Magnetic moments of HfNiSi (Pnma)

The starting structure is Materials Project mp-1101952.

Method
VASP relaxed the atoms and the lattice in PBE, with PBE PAW potentials (Si, Ni_pv, Hf_pv), a 520 eV cutoff, Gaussian smearing of 0.1 eV and 4×7×4 k-points along the computed cell's own vectors. The spins are collinear and spin–orbit coupling is left out, so no moment has an orbital part. An atom's moment is the part within a sphere round it, so the atoms' moments needn't add up to the cell's.

Computing times, on virtual CPUs of a shared Intel Xeon server
Method | k-points | Work | Runs | Total CPU time
PBE (VASP) | 4×7×4 | 1 cell of 12 atoms, relaxed | 9 | 4.7 h
A total includes any relaxation, mostly from another method's geometry, and further runs for band edges, spin states, other properties or references, whose cells and meshes can differ.

The PBE formation energy is against the pure elements, each relaxed by the same method, and has no fitted corrections. In a test on known compounds, such values lay typically 0.05 eV per atom from measured enthalpies, and over 0.18 in one case of ten. It doesn't show whether the crystal is stable against other compounds.

Structure
The crystal is orthorhombic (Pnma). Its 12-atom cell in extended XYZ format, in Å:
12
Lattice="6.4199 0 0 0 3.7876 0 0 0 7.2267" pbc="T T T"
Si 1.745 0.947 2.78
Si 4.955 0.947 0.833
Si 4.675 2.841 4.446
Si 1.465 2.841 6.394
Ni 0.905 0.947 0.447
Ni 4.115 0.947 3.166
Ni 5.515 2.841 6.78
Ni 2.305 2.841 4.06
Hf 0.114 0.947 4.95
Hf 3.323 0.947 5.89
Hf 6.306 2.841 2.276
Hf 3.096 2.841 1.337

Spin moments in μB, in the same order of atoms:
PBE: 0.00 0.00 0.00 0.00 0.00 0.00 0.00 0.00 0.00 0.00 0.00 0.00

Results
Property | Method and value
Net spin moment of the 12-atom cell | PBE gives 0.00 μB
Formation energy | PBE gives −0.892 eV/atom
Volume | PBE gives 14.64 Å³ per atom

In PBE the state given has no atom with a moment of 0.1 μB or more, and no gap or one of under 0.1 eV. Its spins started with sizes of 1.5 μB on Ni. The crystal was first relaxed from a start with parallel spins, and two other patterns of signs were then tried at that geometry. Both ended with much the same moments as the first. An order that wasn't tried may lie lower. The relaxation kept the symmetry of the atoms and their starting spins. Any distortions of under 0.02 Å were then averaged out.